Computed properties of CaSc4Ga5 (P4/mmm)

The starting structure is a calculated one from the Alexandria database (agm003644585).

Method
Structure relaxed by r2SCAN in our DFT code. Also run on that structure: the hybrid HSE06 (our DFT code). Relaxed separately: PBEsol (our DFT code) and the machine-learned potential PET-OMAD-S.

Computing times, on virtual CPUs of a shared AMD EPYC server
Method | k-points | One run
r2SCAN (our DFT code) | 10×10×2 | 54 s on 1 CPU
r2SCAN (VASP) | 10×10×2 | not given
PBEsol (our DFT code) | 10×10×2 | 30 s on 1 CPU
r2SCAN-L (VASP) | 10×10×2 | not given
r2SCAN+D3(BJ) (our DFT code) | 10×10×2 | 48 s on 1 CPU
HSE06 (our DFT code) | 10×10×2 | 48 s on 6 CPUs
PET-OMAD-S | n/a | under 1 s on 1 CPU
One run is the wall time to compute the 10-atom cell from scratch, at fixed geometry with those k-points, plus any analysis of its bands, orbitals and charges, which differs between methods.

HSE06 tends to make a metal's bands too wide and its moments too large, so a GGA is often nearer to measurement. The density of states is a broadened average over interpolated bands, and can be 20% or more from the value at the Fermi level itself.

Structure
The crystal is tetragonal (P4/mmm). Its primitive cell in JSON:
{"lattice_angstrom": [[3.4026, 0.0, 0.0], [0.0, 3.4026, 0.0], [0.0, 0.0, 16.9401]], "species": ["Ca", "Sc", "Sc", "Sc", "Sc", "Ga", "Ga", "Ga", "Ga", "Ga"], "fractional": [[0.0, 0.0, 0.0], [0.0, 0.0, 0.2106], [0.0, 0.0, 0.7894], [0.0, 0.0, 0.4038], [0.0, 0.0, 0.5962], [0.5, 0.5, 0.5], [0.5, 0.5, 0.1179], [0.5, 0.5, 0.8821], [0.5, 0.5, 0.308], [0.5, 0.5, 0.692]]}

Properties
Property | Method and value
Formation energy (eV/atom) | r2SCAN gives −0.615, PBEsol gives −0.598, PET-OMAD-S gives −0.597
Volume per atom (Å³) | r2SCAN gives 19.61, PBEsol gives 19.07, PET-OMAD-S gives 19.05
Bulk modulus (GPa) | PBEsol gives 72, PET-OMAD-S gives 69
Density of states at E_F (states/eV per atom) | r2SCAN gives 0.46, HSE06 gives 0.37, PBEsol gives 0.51
Highest phonon at Γ (cm⁻¹) | PBEsol gives 242, PET-OMAD-S gives 232

It has no band gap in r2SCAN, and the states at the Fermi level are mainly Sc d. It has none in HSE06 either.

Stability
At 0 K, PBEsol finds no imaginary vibration at the zone centre.